Relaxed structures: Ba2Ti2O5

In Ba2Ti2O5, every Ba atom was replaced by Ca, Sr or Pb. Each began in the structure of Ba2Ti2O5, and the atoms and the lattice relaxed within its symmetry.

Sr2Ti2O5 (Pmmm), relaxed in r2SCAN (VASP):
{"group": "Pmmm", "cell": {"a": 3.854, "b": 3.942, "c": 7.875}, "sites": [["O", "1b", 0.5, 0, 0], ["O", "1d", 0.5, 0, 0.5], ["O", "1e", 0, 0.5, 0], ["O", "2t", 0.5, 0.5, 0.2547], ["Sr", "2q", 0, 0, 0.2402], ["Ti", "1f", 0.5, 0.5, 0], ["Ti", "1h", 0.5, 0.5, 0.5]]}

Sr2Ti2O5 (Pmmm), held on the lattice of Ba2Ti2O5, spin-polarized, relaxed in r2SCAN (VASP):
{"group": "Pmmm", "cell": {"a": 4.004, "b": 4.015, "c": 8.018}, "sites": [["O", "1b", 0.5, 0, 0], ["O", "1e", 0, 0.5, 0], ["O", "1g", 0, 0.5, 0.5], ["O", "2t", 0.5, 0.5, 0.2559], ["Sr", "2q", 0, 0, 0.2343], ["Ti", "1f", 0.5, 0.5, 0], ["Ti", "1h", 0.5, 0.5, 0.5]]}
